Relaxed structures: Ge2N2O

A uniaxial stress strained Ge2N2O along [010]. Positive strain is tensile. The atoms and the rest of the lattice relaxed, so that the only stress is the imposed one.

Ge2N2O (Cmc21), +1% uniaxial strain along [010], relaxed in PBEsol (GPAW):
{"group": "Cmc2_1", "cell": {"a": 9.353, "b": 5.853, "c": 5.14}, "sites": [["Ge", "8b", 0.1749, 0.1539, 0.3829], ["N", "8b", 0.2062, 0.1295, 0.7348], ["O", "4a", 0, 0.2451, 0.2927]]}

Ge2N2O (Cmc21), +2% uniaxial strain along [010], relaxed in PBEsol (GPAW):
{"group": "Cmc2_1", "cell": {"a": 9.333, "b": 5.911, "c": 5.139}, "sites": [["Ge", "8b", 0.1758, 0.152, 0.383], ["N", "8b", 0.2081, 0.1288, 0.7348], ["O", "4a", 0, 0.2389, 0.2922]]}

Ge2N2O (Cmc21), +3% uniaxial strain along [010], relaxed in PBEsol (GPAW) (doubtful):
{"group": "Cmc2_1", "cell": {"a": 9.307, "b": 5.969, "c": 5.134}, "sites": [["Ge", "8b", 0.1767, 0.1506, 0.383], ["N", "8b", 0.2095, 0.1281, 0.735], ["O", "4a", 0, 0.235, 0.292]]}

Ge2N2O (Cmc21), +3% uniaxial strain along [010], other dimensions held, relaxed in PBEsol (GPAW):
{"group": "Cmc2_1", "cell": {"a": 9.375, "b": 5.969, "c": 5.143}, "sites": [["Ge", "8b", 0.1766, 0.1506, 0.3828], ["N", "8b", 0.211, 0.1275, 0.734], ["O", "4a", 0, 0.2321, 0.2944]]}
